Computed properties of PbSi4C5 (R3m)

The starting structure is that of SiC (F-43m), with 1/5 of the Si replaced by Pb in one ordered arrangement.

How was it computed?
The geometry is from PBEsol (420 eV cutoff) under symmetry constraints. Single-point runs followed with r2SCAN+rVV10. Values from the machine-learned potential PET-OMat-S follow a separate relaxation.

Computing times, on virtual CPUs of a shared Intel Xeon (Granite Rapids) server
Method | k-points | One run
PBEsol | 12×12×12 | 4.6 min on 1 CPU
r2SCAN+rVV10 | 12×12×12 | 4.9 min on 1 CPU
PET-OMat-S | n/a | under 1 s on 1 CPU
One run is the wall time to compute the 10-atom cell from scratch, at fixed geometry with those k-points, plus any analysis of its bands, orbitals and charges, which differs between methods.

The density of states is a broadened average over interpolated bands, and can be 20% or more from the value at the Fermi level itself. Spin-orbit coupling is left out of the properties listed below, though the crystal holds Pb. The formation energy's elemental references include diamond-cubic C.

Where are the atoms?
The crystal is trigonal (R3m). Its primitive cell in extended XYZ format, in Å:
10
Lattice="1.5986 0.9229 13.2301 -1.5986 0.9229 13.2301 0 -1.8459 13.2301" pbc="T T T"
C 0 0 39.53
C 0 0 23.802
C 0 0 8.076
C 0 0 32.081
C 0 0 15.508
Si 0 0 37.644
Si 0 0 21.918
Si 0 0 6.188
Si 0 0 13.678
Pb 0 0 29.794

What does the calculation predict?
Property | Method and value
Band gap (eV) | PBEsol gives 0.00, r2SCAN+rVV10 gives 0.11
Formation energy (eV/atom) | PBEsol gives 0.244, PET-OMat-S gives 0.250
Volume per atom (Å³) | PBEsol gives 11.71, PET-OMat-S gives 11.92
Bulk modulus (GPa) | PET-OMat-S gives 170
Density of states within 0.4 eV of E_F (states/eV per atom) | PBEsol gives 0.05

It has no band gap in PBEsol, and the states at the Fermi level are mainly C p and Si p. The tight-binding model GFN1-xTB disagrees on the band gap, giving 1.38 eV.

What is known of its stability?
At 0 K, PET-OMat-S finds no imaginary vibration at the zone centre. In PBEsol it is unstable against its elements.